Crystal record: Fe5Co2MnPtNi (Pm)

This crystal was built from Fe5Co2Pt2Ni (P2/m; itself made from CoFe by substitution) by replacing 50% of the Pt by Mn in an ordered pattern.

How was it computed?
We optimised the atoms and lattice with plane-wave PBEsol in VASP, keeping the symmetry. We then ran r2SCAN (VASP) on the result. For comparison we relaxed it with the machine-learned potential MACE-MPA-0.

Computing times, on virtual CPUs of a shared server
Method | k-points | One run
PBEsol (VASP) | 4×11×5 | 2.3 min on 8 CPUs
r2SCAN (VASP) | 4×11×5 | 7.6 min on 6 CPUs
MACE-MPA-0 | n/a | under 1 s on 1 CPU
One run is the wall time to compute the 10-atom cell from scratch, at fixed geometry with those k-points, plus any analysis of its bands, orbitals and charges, which differs between methods.

The density of states is a broadened average over interpolated bands, and can be 20% or more from the value at the Fermi level itself. The formation energy's elemental references include antiferromagnetic fcc Mn. The spins were started parallel, and another order may lie lower.

Where are the atoms?
The crystal is monoclinic (Pm). Its primitive cell in POSCAR format:
Fe5Co2MnPtNi
1.0
6.5931 0 0.2179
0 2.7667 0
0.2156 0 6.2976
Fe Co Ni Mn Pt
5 2 1 1 1
Direct
0.6055 0 0.7771
0.3764 0 0.1852
0.1972 0 0.5965
0.0228 0 0.0045
0.7994 0 0.4385
0.0913 0.5 0.3067
0.9162 0.5 0.72
0.4826 0.5 0.4777
0.3064 0.5 0.8848
0.7021 0.5 0.1089

What does the calculation predict?
Property | PBEsol | MACE-MPA-0 | r2SCAN
Formation energy (eV/atom) | 0.029 | −0.001 | n/a
Spin moment per atom (μB) | 1.93 | n/a | 2.23
Volume per atom (Å³) | 11.47 | 12.18 | n/a
Bulk modulus (GPa) | n/a | 167 | n/a
Density of states within 0.4 eV of E_F (states/eV per atom) | 1.07 | n/a | 0.61

It has no band gap in PBEsol.

What is known of its stability?
At 0 K, MACE-MPA-0 finds no imaginary vibration in a supercell of 20 atoms. In PBEsol it is unstable against its elements.